Relaxed structures: TiAuAl

Films of TiAuAl with (11-20) faces were cut to different thicknesses. Each has the bulk's composition, and bare surfaces. The in-plane lattice was held at the bulk's, and all atoms relaxed.

TiAuAl (P-6m2), relaxed in PBEsol:
{"group": "P-6m2", "cell": {"a": 4.353, "c": 2.965}, "sites": [["Al", "1f", "2/3", "1/3", 0.5], ["Au", "1d", "1/3", "2/3", 0.5], ["Ti", "1a", 0, 0, 0]]}

The (11-20) surface of TiAuAl (P-6m2), 4.3 Å film, relaxed in r2SCAN:
6
Lattice="2.9938 0 0 0 7.5675 0 0 0 15.1717" pbc="T T F"
Al 1.497 6.181 6.27
Au 1.497 1.403 6.451
Ti 0 3.767 6.853
Ti 0 7.551 8.318
Au 1.497 5.187 8.72
Al 1.497 2.398 8.902

The (11-20) surface of TiAuAl (P-6m2), 4.3 Å film, relaxed in PBEsol:
6
Lattice="2.965 0 0 0 7.5402 0 0 0 15.1717" pbc="T T F"
Al 1.482 6.169 6.262
Au 1.482 1.395 6.464
Ti 0 3.746 6.858
Ti 0 7.517 8.313
Au 1.482 5.165 8.708
Al 1.482 2.398 8.91

The (11-20) surface of TiAuAl (P-6m2), 6.5 Å film, relaxed in r2SCAN:
9
Lattice="2.9938 0 0 0 7.5675 0 0 0 17.3433" pbc="T T F"
Al 1.497 6.222 6.308
Au 1.497 1.271 6.519
Ti 0 3.774 6.651
Ti 0 0.01 8.672
Al 1.497 2.569 8.672
Au 1.497 5.158 8.672
Ti 0 3.774 10.692
Au 1.497 1.271 10.825
Al 1.497 6.222 11.036

The (11-20) surface of TiAuAl (P-6m2), 6.5 Å film, relaxed in PBEsol:
9
Lattice="2.965 0 0 0 7.5402 0 0 0 17.3433" pbc="T T F"
Al 1.482 6.197 6.305
Au 1.482 1.259 6.528
Ti 0 3.745 6.66
Ti 0 0.026 8.672
Al 1.482 2.575 8.672
Au 1.482 5.158 8.672
Ti 0 3.745 10.684
Au 1.482 1.259 10.815
Al 1.482 6.197 11.039

The (11-20) surface of TiAuAl (P-6m2), 8.7 Å film, relaxed in r2SCAN:
12
Lattice="2.9938 0 0 0 7.5675 0 0 0 19.515" pbc="T T F"
Al 1.497 6.2 6.312
Au 1.497 1.297 6.477
Ti 0 3.744 6.63
Ti 0 0.02 8.536
Al 1.497 2.567 8.709
Au 1.497 5.091 8.675
Au 1.497 1.307 10.84
Al 1.497 6.351 10.806
Ti 0 3.803 10.979
Ti 0 7.528 12.885
Au 1.497 5.081 13.038
Al 1.497 2.417 13.203

The (11-20) surface of TiAuAl (P-6m2), 8.7 Å film, relaxed in PBEsol:
12
Lattice="2.965 0 0 0 7.5402 0 0 0 19.515" pbc="T T F"
Al 1.482 6.18 6.314
Au 1.482 1.281 6.493
Ti 0 3.712 6.637
Ti 0 0.029 8.551
Al 1.482 2.566 8.714
Au 1.482 5.083 8.67
Au 1.482 1.313 10.845
Al 1.482 6.336 10.801
Ti 0 3.799 10.964
Ti 0 7.482 12.878
Au 1.482 5.051 13.022
Al 1.482 2.41 13.201

The (11-20) surface of TiAuAl (P-6m2), 10.9 Å film, relaxed in r2SCAN:
15
Lattice="2.9938 0 0 0 7.5675 0 0 0 21.6867" pbc="T T F"
Al 1.497 6.197 6.312
Au 1.497 1.292 6.48
Ti 0 3.758 6.65
Ti 0 0.009 8.542
Al 1.497 2.539 8.704
Au 1.497 5.094 8.684
Au 1.497 1.258 10.843
Ti 0 3.8 10.843
Al 1.497 6.354 10.843
Al 1.497 2.539 12.983
Au 1.497 5.094 13.003
Ti 0 0.009 13.145
Ti 0 3.758 15.037
Au 1.497 1.292 15.207
Al 1.497 6.197 15.375

The (11-20) surface of TiAuAl (P-6m2), 10.9 Å film, relaxed in PBEsol:
15
Lattice="2.965 0 0 0 7.5402 0 0 0 21.6867" pbc="T T F"
Al 1.482 6.178 6.321
Au 1.482 1.279 6.498
Ti 0 3.723 6.659
Ti 0 0.017 8.557
Al 1.482 2.539 8.711
Au 1.482 5.086 8.683
Au 1.482 1.254 10.843
Ti 0 3.787 10.843
Al 1.482 6.328 10.843
Al 1.482 2.539 12.976
Au 1.482 5.086 13.004
Ti 0 0.017 13.13
Ti 0 3.723 15.028
Au 1.482 1.279 15.189
Al 1.482 6.178 15.366
